Relaxed structures: CIN

In CIN, every I atom was replaced by Cl or Br. Each began in the structure of CIN, and the atoms and the lattice relaxed within its symmetry.

CIN (R3m), relaxed in r2SCAN+D4 (VASP):
{"group": "R3m", "cell": {"a": 6.738, "c": 5.862}, "sites": [["C", "3a", 0, 0, 0.659], ["I", "3a", 0, 0, 0.0005], ["N", "3a", 0, 0, 0.4605]]}

CIN (R3m), relaxed in LDA (CP2K):
{"group": "R3m", "cell": {"a": 6.541, "c": 5.74}, "sites": [["C", "3a", 0, 0, 0.6565], ["I", "3a", 0, 0, 0.01], ["N", "3a", 0, 0, 0.4535]]}

CClN (R3m), relaxed in r2SCAN+D4 (VASP):
{"group": "R3m", "cell": {"a": 5.976, "c": 5.621}, "sites": [["C", "3a", 0, 0, 0.6805], ["Cl", "3a", 0, 0, 0.966], ["N", "3a", 0, 0, 0.4735]]}

CBrN (R3m), relaxed in r2SCAN+D4 (VASP):
{"group": "R3m", "cell": {"a": 6.278, "c": 5.718}, "sites": [["Br", "3a", 0, 0, 0.9819], ["C", "3a", 0, 0, 0.6707], ["N", "3a", 0, 0, 0.4674]]}

CBrN (R3m), relaxed in LDA (CP2K):
{"group": "R3m", "cell": {"a": 6.05, "c": 5.58}, "sites": [["Br", "3a", 0, 0, 0.9895], ["C", "3a", 0, 0, 0.6697], ["N", "3a", 0, 0, 0.4608]]}

CBrN (R3m), held on the lattice of CIN, relaxed in HSE06+D3 (VASP):
{"group": "R3m", "cell": {"a": 7.071, "c": 5.86}, "sites": [["Br", "3a", 0, 0, 0.975], ["C", "3a", 0, 0, 0.6712], ["N", "3a", 0, 0, 0.4738]]}

CBrN (R3m), held on the lattice of CIN, relaxed in rVV10 (our DFT code):
{"group": "R3m", "cell": {"a": 6.624, "c": 5.879}, "sites": [["Br", "3a", 0, 0, 0.9782], ["C", "3a", 0, 0, 0.6702], ["N", "3a", 0, 0, 0.4716]]}

CBrN (R3m), held on the lattice of CIN, relaxed in r2SCAN+D3(BJ) (our DFT code):
{"group": "R3m", "cell": {"a": 6.727, "c": 5.893}, "sites": [["Br", "3a", 0, 0, 0.9739], ["C", "3a", 0, 0, 0.6714], ["N", "3a", 0, 0, 0.4748]]}

CBrN (R3m), held on the lattice of CIN, relaxed in r2SCAN+D4 (VASP):
{"group": "R3m", "cell": {"a": 6.738, "c": 5.862}, "sites": [["Br", "3a", 0, 0, 0.9755], ["C", "3a", 0, 0, 0.6715], ["N", "3a", 0, 0, 0.473]]}

CBrN (R3m), held on the lattice of CIN, relaxed in LDA (CP2K):
{"group": "R3m", "cell": {"a": 6.541, "c": 5.74}, "sites": [["Br", "3a", 0, 0, 0.9819], ["C", "3a", 0, 0, 0.6707], ["N", "3a", 0, 0, 0.4674]]}
